Relaxed structures: NiB

In NiB, every Ni atom was replaced by Co, Pd or Ir. Each began in the structure of NiB, and the atoms and the lattice relaxed within its symmetry.

NiB (Cmcm), relaxed in revTPSS (VASP):
{"group": "Cmcm", "cell": {"a": 2.88, "b": 7.332, "c": 2.963}, "sites": [["B", "4c", 0, 0.4316, 0.75], ["Ni", "4c", 0, 0.1474, 0.75]]}

NiB (Cmcm), relaxed in r2SCAN-L (VASP):
{"group": "Cmcm", "cell": {"a": 2.953, "b": 7.323, "c": 2.964}, "sites": [["B", "4c", 0, 0.4327, 0.75], ["Ni", "4c", 0, 0.1469, 0.75]]}

NiB (Cmcm), relaxed in vdW-DF-cx (SIESTA):
{"group": "Cmcm", "cell": {"a": 2.929, "b": 7.331, "c": 2.972}, "sites": [["B", "4c", 0, 0.4314, 0.75], ["Ni", "4c", 0, 0.1475, 0.75]]}

CoB (Cmcm), relaxed in LDA (Quantum ESPRESSO):
{"group": "Cmcm", "cell": {"a": 2.788, "b": 7.069, "c": 2.999}, "sites": [["B", "4c", 0, 0.4262, 0.75], ["Co", "4c", 0, 0.1388, 0.75]]}

CoB (Cmcm), relaxed in revTPSS (VASP):
{"group": "Cmcm", "cell": {"a": 2.819, "b": 7.16, "c": 3.008}, "sites": [["B", "4c", 0, 0.4261, 0.75], ["Co", "4c", 0, 0.1393, 0.75]]}

CoB (Cmcm), relaxed in r2SCAN-L (VASP):
{"group": "Cmcm", "cell": {"a": 2.865, "b": 7.152, "c": 3.014}, "sites": [["B", "4c", 0, 0.4269, 0.75], ["Co", "4c", 0, 0.139, 0.75]]}

CoB (Cmcm), relaxed in vdW-DF-cx (SIESTA):
{"group": "Cmcm", "cell": {"a": 2.84, "b": 7.174, "c": 3.026}, "sites": [["B", "4c", 0, 0.4259, 0.75], ["Co", "4c", 0, 0.1391, 0.75]]}

PdB (Cmcm), unstable to distortion according to a learned potential, relaxed in LDA (Quantum ESPRESSO):
{"group": "Cmcm", "cell": {"a": 3.36, "b": 7.654, "c": 3.102}, "sites": [["B", "4c", 0, 0.4461, 0.25], ["Pd", "4c", 0, 0.1516, 0.25]]}

PdB (Cmcm), unstable to distortion according to a learned potential, relaxed in r2SCAN-L (VASP) (doubtful: it relaxed to a cell whose proportions differ from the given one's by over 8%):
{"group": "Cmcm", "cell": {"a": 3.655, "b": 7.49, "c": 3.172}, "sites": [["B", "4c", 0, 0.4647, 0.25], ["Pd", "4c", 0, 0.158, 0.25]]}

PdB (Cmcm), unstable to distortion according to a learned potential, relaxed in vdW-DF-cx (SIESTA):
{"group": "Cmcm", "cell": {"a": 3.391, "b": 7.781, "c": 3.127}, "sites": [["B", "4c", 0, 0.4446, 0.25], ["Pd", "4c", 0, 0.1518, 0.25]]}

IrB (Cmcm), unstable to distortion according to a learned potential, relaxed in r2SCAN (VASP):
{"group": "Cmcm", "cell": {"a": 3.233, "b": 7.241, "c": 3.551}, "sites": [["B", "4c", 0, 0.4336, 0.75], ["Ir", "4c", 0, 0.1413, 0.75]]}

IrB (Cmcm), unstable to distortion according to a learned potential, relaxed in PBEsol (VASP):
{"group": "Cmcm", "cell": {"a": 3.21, "b": 7.244, "c": 3.527}, "sites": [["B", "4c", 0, 0.4332, 0.75], ["Ir", "4c", 0, 0.1412, 0.75]]}

IrB (Cmcm), unstable to distortion according to a learned potential, relaxed in LDA (Quantum ESPRESSO):
{"group": "Cmcm", "cell": {"a": 3.192, "b": 7.186, "c": 3.51}, "sites": [["B", "4c", 0, 0.4337, 0.75], ["Ir", "4c", 0, 0.1414, 0.75]]}

IrB (Cmcm), unstable to distortion according to a learned potential, relaxed in r2SCAN-L (VASP):
{"group": "Cmcm", "cell": {"a": 3.256, "b": 7.227, "c": 3.582}, "sites": [["B", "4c", 0, 0.4351, 0.75], ["Ir", "4c", 0, 0.1421, 0.75]]}

IrB (Cmcm), unstable to distortion according to a learned potential, relaxed in vdW-DF-cx (SIESTA):
{"group": "Cmcm", "cell": {"a": 3.207, "b": 7.27, "c": 3.554}, "sites": [["B", "4c", 0, 0.4329, 0.75], ["Ir", "4c", 0, 0.1413, 0.75]]}

PdB (Cmcm), held on the lattice of NiB, relaxed in r2SCAN (VASP):
{"group": "Cmcm", "cell": {"a": 2.916, "b": 7.309, "c": 2.966}, "sites": [["B", "4c", 0, 0.439, 0.75], ["Pd", "4c", 0, 0.1498, 0.75]]}

PdB (Cmcm), held on the lattice of NiB, relaxed in PBEsol (VASP):
{"group": "Cmcm", "cell": {"a": 2.89, "b": 7.31, "c": 2.971}, "sites": [["B", "4c", 0, 0.4381, 0.75], ["Pd", "4c", 0, 0.1498, 0.75]]}

PdB (Cmcm), held on the lattice of NiB, relaxed in LDA (Quantum ESPRESSO):
{"group": "Cmcm", "cell": {"a": 2.866, "b": 7.244, "c": 2.947}, "sites": [["B", "4c", 0, 0.4385, 0.75], ["Pd", "4c", 0, 0.1498, 0.75]]}

PdB (Cmcm), held on the lattice of NiB, relaxed in r2SCAN-L (VASP):
{"group": "Cmcm", "cell": {"a": 2.953, "b": 7.323, "c": 2.964}, "sites": [["B", "4c", 0, 0.4402, 0.75], ["Pd", "4c", 0, 0.1503, 0.75]]}

PdB (Cmcm), held on the lattice of NiB, relaxed in vdW-DF-cx (SIESTA):
{"group": "Cmcm", "cell": {"a": 2.929, "b": 7.33, "c": 2.971}, "sites": [["B", "4c", 0, 0.4378, 0.75], ["Pd", "4c", 0, 0.1498, 0.75]]}
